Relaxed structures: TaMo4

The outermost plane of Mo on both faces of a (0001) film of TaMo4 was replaced by Nb, W or Re. The film has 15 atoms in its cell. They relaxed, at the in-plane lattice that an earlier step gave it.

A (0001) film of TaMo4, about 14 Å thick ({111} on the underlying cubic axes), relaxed in PBEsol (GPAW):
15
Lattice="4.4672 0 0 -2.2336 3.8687 0 0 0 25.6868" pbc="T T F"
Mo 2.234 1.29 6.763
Mo 0 0 7.429
Ta 0 2.579 8.194
Mo 2.234 1.29 9.226
Mo 0 0 10.063
Mo 0 2.579 11.056
Mo 2.234 1.29 11.925
Ta 0 0 12.843
Mo 0 2.579 13.762
Mo 2.234 1.29 14.631
Mo 0 0 15.624
Mo 0 2.579 16.461
Ta 2.234 1.29 17.493
Mo 0 0 18.258
Mo 0 2.579 18.924

A (0001) film of TaMo4, about 14 Å thick ({111} on the underlying cubic axes), with Nb for the outermost Mo, relaxed in PBEsol (GPAW):
15
Lattice="4.4672 0 0 -2.2336 3.8687 0 0 0 25.1713" pbc="T T F"
Nb 2.234 1.29 6.399
Mo 0 0 7.195
Ta 0 2.579 7.965
Mo 2.234 1.29 8.975
Mo 0 0 9.817
Mo 0 2.579 10.799
Mo 2.234 1.29 11.658
Ta 0 0 12.586
Mo 0 2.579 13.513
Mo 2.234 1.29 14.373
Mo 0 0 15.355
Mo 0 2.579 16.196
Ta 2.234 1.29 17.206
Mo 0 0 17.976
Nb 0 2.579 18.773

A (0001) film of TaMo4, about 14 Å thick ({111} on the underlying cubic axes), with W for the outermost Mo, relaxed in PBEsol (GPAW):
15
Lattice="4.4672 0 0 -2.2336 3.8687 0 0 0 25.1713" pbc="T T F"
W 2.234 1.29 6.52
Mo 0 0 7.159
Ta 0 2.579 7.906
Mo 2.234 1.29 8.981
Mo 0 0 9.806
Mo 0 2.579 10.796
Mo 2.234 1.29 11.673
Ta 0 0 12.586
Mo 0 2.579 13.499
Mo 2.234 1.29 14.375
Mo 0 0 15.366
Mo 0 2.579 16.19
Ta 2.234 1.29 17.265
Mo 0 0 18.012
W 0 2.579 18.652

A (0001) film of TaMo4, about 14 Å thick ({111} on the underlying cubic axes), with Re for the outermost Mo, relaxed in PBEsol (GPAW):
15
Lattice="4.4672 0 0 -2.2336 3.8687 0 0 0 25.1713" pbc="T T F"
Re 2.234 1.29 6.584
Mo 0 0 7.122
Ta 0 2.579 7.863
Mo 2.234 1.29 8.985
Mo 0 0 9.794
Mo 0 2.579 10.797
Mo 2.234 1.29 11.676
Ta 0 0 12.586
Mo 0 2.579 13.495
Mo 2.234 1.29 14.374
Mo 0 0 15.377
Mo 0 2.579 16.187
Ta 2.234 1.29 17.309
Mo 0 0 18.05
Re 0 2.579 18.587
